Computed properties of Cs2Cd2Cl3Br3 (Pmm2)

Cs2Cd2Cl3Br3 was built from Cs2Pb2Cl3Br3 (Pmm2; itself made from CsPbBr3 by substitution) by replacing Pb by Cd.

Method
r2SCAN: meta-GGA DFT (our DFT code), gave the structure
HSE06@PBE: hybrid DFT (GPAW), at the r2SCAN geometry
PBEsol: plane-wave DFT (our DFT code), relaxed for itself
PET-MAD-S 1.6+D3(BJ): machine-learned potential, relaxed for itself

Computing times, on virtual CPUs of a shared Intel Xeon (Granite Rapids) server
Method | k-points | One run
r2SCAN (our DFT code) | 5×3×3 | 98 s on 1 CPU
r2SCAN (VASP) | 5×3×3 | not given
PBEsol (our DFT code) | 5×3×3 | 54 s on 1 CPU
MS2 (VASP) | 5×3×3 | not given
HSE06@PBE (GPAW) | 3×2×2 | not given
PET-MAD-S 1.6+D3(BJ) | n/a | under 1 s on 1 CPU
One run is the wall time to compute the 10-atom cell from scratch, at fixed geometry with those k-points, plus any analysis of its bands, orbitals and charges, which differs between methods.

The formation energy's elemental references include the Br2 molecule.

Structure
The crystal is orthorhombic, Pmm2 (No. 25), with a = 5.408 Å, b = 7.637 Å, c = 7.646 Å. Its sites are Cl 2h (1/2, 0.249, 0.749), 1a (0, 0, 0.514); Br 2h (1/2, 0.249, 0.251), 1b (0, 1/2, 0.991); Cs 1a (0, 0, 0.995), 1b (0, 1/2, 0.501); Cd 1d (1/2, 1/2, 0.987), 1c (1/2, 0, 0.512).

Properties
Property | r2SCAN | HSE06@PBE | PBEsol | PET-MAD-S 1.6+D3(BJ)
Band gap (eV) | 1.74 | 2.17 | 1.03 | n/a
Formation energy (eV/atom) | −1.686 | n/a | −1.458 | −1.746
Volume per atom (Å³) | 31.57 | n/a | 30.54 | 30.89
Harmonic-mean electron mass (m_e) | 0.228 | n/a | 0.189 | n/a

In r2SCAN the gap is direct; the valence edge is mainly Br p; the conduction edge is mainly Cd s.

Stability
At 0 K, PET-MAD-S 1.6+D3(BJ) finds a vibration that is very soft or unstable.